Relaxed structures: VInF3

Films of VInF3 were cut with (010) or (110) faces. Each has the bulk's composition, and bare surfaces. Indices refer to the conventional cell of the ordered crystal (C2/m). The in-plane lattice was held at the bulk's, and all atoms relaxed.

VInF3 (C2/m), spin-polarized, relaxed in r2SCAN:
{"group": "C2/m", "cell": {"a": 9.773, "b": 4.058, "c": 9.48, "beta": 105.59}, "sites": [["F", "4i", 0.0097, 0.5, 0.8578], ["F", "4i", 0.1795, 0, 0.038], ["F", "4i", 0.2131, 0, 0.7581], ["In", "4i", 0.1478, 0, 0.5188], ["V", "4i", 0.15, 0.5, 0.054]]}

VInF3 (C2/m), spin-polarized, relaxed in PBEsol:
{"group": "C2/m", "cell": {"a": 9.742, "b": 4.023, "c": 9.572, "beta": 106.57}, "sites": [["F", "4i", 0.0081, 0.5, 0.8599], ["F", "4i", 0.1804, 0, 0.037], ["F", "4i", 0.213, 0, 0.7589], ["In", "4i", 0.148, 0, 0.5168], ["V", "4i", 0.1506, 0.5, 0.0547]]}

The (010) surface of VInF3 (C2/m), 8.0 Å film, spin-polarized, relaxed in r2SCAN:
40
Lattice="9.4808 0.0641 0 -2.6938 9.3961 0 0 0 19.0337" pbc="T T F"
F 8.16 0.158 6.186
F -1.373 9.302 6.186
F 1.59 2.662 6.344
F 5.197 6.798 6.344
V 0.113 1.437 6.496
F 8.322 2.993 6.519
F -1.535 6.467 6.519
V 6.674 8.023 6.496
In 3.671 3.312 6.681
In 3.116 6.148 6.681
F -0.098 1.677 8.491
F 6.652 2.018 8.539
V 8.046 3.346 8.458
F 0.031 4.635 8.505
F 6.756 4.825 8.505
V -1.259 6.114 8.458
F 0.135 7.443 8.539
F 6.885 7.783 8.491
In 4.572 1.403 8.57
In 2.215 8.057 8.57
F 8.103 0.127 10.529
F 1.482 2.745 10.495
F 8.232 3.085 10.542
In 3.562 3.359 10.463
In 3.225 6.101 10.463
F -1.445 6.375 10.542
F 5.305 6.716 10.495
F -1.316 9.333 10.529
V 0.088 1.416 10.576
V 6.699 8.044 10.576
In 4.463 1.45 12.353
In 2.324 8.01 12.353
F -0.188 1.769 12.515
V 8.021 3.325 12.538
V -1.234 6.135 12.538
F 6.975 7.691 12.515
F 6.544 2.1 12.69
F 0.243 7.36 12.69
F -0.026 4.604 12.848
F 6.813 4.856 12.848

The (010) surface of VInF3 (C2/m), 8.0 Å film, spin-polarized, relaxed in PBEsol:
40
Lattice="9.5709 0.0019 0 -2.7806 9.3332 0 0 0 19.0337" pbc="T T F"
F 8.26 0.105 6.143
F -1.47 9.23 6.143
F 1.587 2.616 6.386
F 5.203 6.719 6.386
V 0.135 1.404 6.535
V 6.655 7.931 6.535
F 8.418 2.886 6.577
In 3.753 3.252 6.559
In 3.037 6.083 6.559
F -1.628 6.449 6.577
In 4.512 1.355 8.55
F -0.148 1.66 8.516
F 6.674 1.989 8.546
V 8.079 3.247 8.465
F -0.041 4.598 8.485
F 6.832 4.737 8.485
V -1.288 6.088 8.465
F 0.117 7.346 8.546
F 6.938 7.676 8.516
In 2.278 7.981 8.55
F 8.222 0.07 10.549
F 1.507 2.68 10.487
F 8.329 3.009 10.518
In 3.668 3.314 10.484
In 3.122 6.021 10.484
F -1.538 6.326 10.518
F 5.283 6.655 10.487
F -1.432 9.265 10.549
V 0.102 1.422 10.569
V 6.688 7.914 10.569
In 4.428 1.416 12.474
F -0.237 1.782 12.457
V 8.045 3.264 12.499
V -1.255 6.071 12.499
F 7.028 7.553 12.457
In 2.363 7.919 12.474
F 6.593 2.052 12.647
F 0.197 7.283 12.647
F -0.079 4.563 12.89
F 6.87 4.772 12.89

The (110) surface of VInF3 (C2/m), 11.1 Å film, spin-polarized, relaxed in r2SCAN:
30
Lattice="9.4808 0.0589 0 -1.3469 5.1174 0 0 0 22.9881" pbc="T T F"
F -0.291 1.657 6.644
F 6.436 1.894 6.773
In 4.095 4.932 7.022
V 7.885 3.051 7.257
F -0.143 4.319 7.468
F 6.625 4.546 7.707
V 0.046 0.57 8.279
F 1.563 1.61 8.836
F 8.203 2.068 8.996
In 3.755 1.774 9.12
F 7.978 5.12 10.269
F 6.575 0.246 10.445
In 3.272 4.284 10.549
V 7.995 1.45 10.958
F 0.01 2.631 11.439
F 6.747 2.846 11.549
V 8.243 4.086 12.03
In 3.486 1.193 12.44
F 1.53 0.114 12.543
F 8.261 0.416 12.72
In 3.002 3.703 13.868
F 8.036 3.468 13.992
F 5.194 3.867 14.152
V 6.712 4.907 14.709
F 0.132 0.932 15.281
F 6.901 1.158 15.52
V 8.354 2.485 15.731
In 2.662 0.545 15.967
F 0.321 3.583 16.215
F 7.049 3.82 16.344

The (110) surface of VInF3 (C2/m), 11.1 Å film, spin-polarized, relaxed in PBEsol:
30
Lattice="9.5709 0.0018 0 -1.3903 5.0816 0 0 0 22.9881" pbc="T T F"
F -0.307 1.662 6.703
F 6.506 1.827 6.891
In 4.139 4.759 7.151
V 7.952 2.976 7.319
F -0.177 4.313 7.431
F 6.696 4.456 7.717
V 0.066 0.563 8.293
F 1.582 1.58 8.839
F 8.338 1.998 9.033
In 3.812 1.701 9.1
F 8.021 5.037 10.289
F 6.64 0.221 10.422
In 3.266 4.19 10.579
V 8.06 1.387 10.961
F -0.024 2.619 11.462
F 6.813 2.771 11.526
V 8.3 4.005 12.027
In 3.523 1.2 12.41
F 1.54 0.087 12.567
F 8.339 0.355 12.699
In 2.978 3.689 13.888
F 8.022 3.394 13.955
F 5.208 3.811 14.149
V 6.724 4.827 14.695
F 0.094 0.934 15.271
F 6.966 1.077 15.558
V 8.408 2.416 15.669
In 2.65 0.631 15.837
F 0.283 3.563 16.097
F 7.097 3.728 16.286
